Monoclinic NbW3S3Se5 from first principles

The starting structure is that of WSe2 (P6_3/mmc), with 1/4 of the W replaced by Nb and 3/8 of the Se replaced by S in one ordered arrangement.

VASP relaxed the cell in PBE+D3(BJ), with PBE PAW potentials (S, Se, Nb_sv, W_sv), a 450 eV cutoff, Gaussian smearing of 0.1 eV.

Computing times, on virtual CPUs of a shared server
Method | k-points | One run
PBE+D3(BJ) (VASP) | 6×10×3 | 5.2 min on 2 CPUs
r2SCAN+rVV10 (VASP) | 6×10×3 | 6.2 min on 4 CPUs
One run is the wall time to compute the 12-atom cell from scratch, at fixed geometry with those k-points, plus any analysis of its bands, orbitals and charges, which differs between methods.

The density of states is a broadened average over interpolated bands, and can be 20% or more from the value at the Fermi level itself. The formation energy's elemental references include the S8 molecule. The k-mesh alone can make changes of about 3% in the density of states, so its trend here is hardly resolved.

data_NbW3S3Se5
_symmetry_space_group_name_H-M 'Pm'
_symmetry_Int_Tables_number 6
_cell_length_a 5.661
_cell_length_b 3.27
_cell_length_c 12.468
_cell_angle_alpha 90
_cell_angle_beta 90.55
_cell_angle_gamma 90
loop_
_atom_site_label
_atom_site_fract_x
_atom_site_fract_y
_atom_site_fract_z
S1 0.3301 0.5 0.6205
S2 0.6732 0.5 0.3755
S3 0.6687 0.5 0.1278
Se1 0.3353 0.5 0.8869
Se2 0.1734 0 0.3863
Se3 0.1667 0 0.1173
Se4 0.8291 0 0.8801
Se5 0.8233 0 0.611
Nb1 0.1726 0 0.7456
W1 0.3437 0.5 0.2517
W2 0.6534 0.5 0.7455
W3 0.8306 0 0.2519

Formation energy (eV/atom): PBE+D3(BJ) gives −0.762
Volume per atom (Å³): PBE+D3(BJ) gives 19.23
Density of states within 0.4 eV of E_F (states/eV per atom): PBE+D3(BJ) gives 0.25

It has no band gap in PBE+D3(BJ), and the states at the Fermi level are mainly W d and Nb d. The tight-binding model GFN1-xTB disagrees on the volume per atom, giving 17.80 Å³.